Relaxed structures: ZrN

In strained ZrN, one Zr atom in 16 was replaced by Sc, V or Hf. All runs used one cell of 32 atoms, in which the atoms and the lattice normal to the strained plane relaxed.

ZrN (I4/mmm), under +3% of biaxial strain in the (001) plane, relaxed in PBE (VASP):
{"group": "I4/mmm", "cell": {"a": 3.348, "c": 4.541}, "sites": [["N", "2a", 0, 0, 0], ["Zr", "2b", 0, 0, 0.5]]}

Sc substituting for Zr in ZrN (I4/mmm), under +3% of biaxial strain in the (001) plane, 1 in 16, relaxed in PBE (VASP):
{"group": "I4/mmm", "cell": {"a": 9.468, "c": 9.074}, "sites": [["N", "4d", 0, 0.5, 0.25], ["N", "4e", 0, 0, 0.2479], ["N", "8f", 0.25, 0.25, 0.25], ["N", "8i", 0, 0.2487, 0], ["N", "8j", 0, 0.2494, 0.5], ["Sc", "2a", 0, 0, 0], ["Zr", "2b", 0, 0, 0.5], ["Zr", "4c", 0, 0.5, 0], ["Zr", "8h", 0.2497, 0.2497, 0.5], ["Zr", "16n", 0, 0.2503, 0.2494]]}

V substituting for Zr in ZrN (I4/mmm), under +3% of biaxial strain in the (001) plane, 1 in 16, spin-polarized, relaxed in PBE (VASP):
{"group": "Fmm2", "cell": {"a": 9.028, "b": 13.39, "c": 13.39}, "sites": [["N", "8b", 0.25, 0.25, 0.2474], ["N", "8b", 0.25, 0.25, 0.4974], ["N", "8c", 0, 0.1239, 0.3735], ["N", "8c", 0, 0.124, 0.6214], ["N", "8c", 0, 0.125, 0.1224], ["N", "8c", 0, 0.125, 0.8724], ["N", "8d", 0.2449, 0, 0.4974], ["N", "8d", 0.25, 0, 0.7474], ["V", "4a", 0, 0, 0.4969], ["Zr", "4a", 0, 0, 0.2476], ["Zr", "4a", 0, 0, 0.7471], ["Zr", "4a", 0, 0, 0.9974], ["Zr", "8c", 0, 0.2497, 0.4975], ["Zr", "8c", 0, 0.2499, 0.2475], ["Zr", "16e", 0.2485, 0.1241, 0.6216], ["Zr", "16e", 0.2485, 0.1241, 0.3733]]}

Hf substituting for Zr in ZrN (I4/mmm), under +3% of biaxial strain in the (001) plane, 1 in 16, relaxed in PBE (VASP):
{"group": "I4/mmm", "cell": {"a": 9.468, "c": 9.074}, "sites": [["Hf", "2a", 0, 0, 0], ["N", "4d", 0, 0.5, 0.25], ["N", "4e", 0, 0, 0.2463], ["N", "8f", 0.25, 0.25, 0.25], ["N", "8i", 0, 0.245, 0], ["N", "8j", 0, 0.2493, 0.5], ["Zr", "2b", 0, 0, 0.5], ["Zr", "4c", 0, 0.5, 0], ["Zr", "8h", 0.2491, 0.2491, 0.5], ["Zr", "16n", 0, 0.2513, 0.2505]]}
